Hexagonal HfPt6Si6 from first principles

The starting structure is that of HfCo6Ge6 (P6/mmm), with Co replaced by Pt and Ge replaced by Si.

How was it computed?
We optimised the atoms and lattice with plane-wave PBEsol in VASP, keeping the symmetry. For comparison we relaxed it with the machine-learned potential PET-OMat-S.

Computing times, on virtual CPUs of a shared server
Method | k-points | One run
PBEsol (VASP) | 6×6×4 | 2 min on 1 CPU
TPSS (VASP) | 6×6×4 | 2.6 min on 2 CPUs
PET-OMat-S | n/a | under 1 s on 1 CPU
One run is the wall time to compute the 13-atom cell from scratch, at fixed geometry with those k-points, plus any analysis of its bands, orbitals and charges, which differs between methods.

A machine-learned potential finds that this structure, once disturbed, distorts and gains at least 187 meV per atom. The density of states is a broadened average over interpolated bands, and can be 20% or more from the value at the Fermi level itself.

Where are the atoms?
The crystal is hexagonal (P6/mmm). Its primitive cell in extended XYZ format, in Å:
13
Lattice="5.458 0 0 -2.729 4.7268 0 0 0 7.7204" pbc="T T T"
Si 2.729 1.576 0
Si 0 3.151 0
Si 2.729 1.576 3.86
Si 0 3.151 3.86
Si 0 0 5.071
Si 0 0 2.649
Hf 0 0 0
Pt 1.365 2.363 5.788
Pt 2.729 0 5.788
Pt -1.365 2.363 5.788
Pt 1.365 2.363 1.933
Pt 2.729 0 1.933
Pt -1.365 2.363 1.933

What does the calculation predict?
Formation energy (eV/atom): PBEsol gives −0.445, PET-OMat-S gives −0.406
Volume per atom (Å³): PBEsol gives 15.32, PET-OMat-S gives 15.75
Density of states within 0.4 eV of E_F (states/eV per atom): PBEsol gives 0.46

It has no band gap in PBEsol. With 8×8×5 k-points in place of 6×6×4, PBEsol gives a density of states within 0.4 eV of E_F of 0.50 states/eV per atom.

What is known of its stability?
At 0 K, PET-OMat-S finds it unstable, with imaginary vibration at the zone centre (down to 95i cm⁻¹).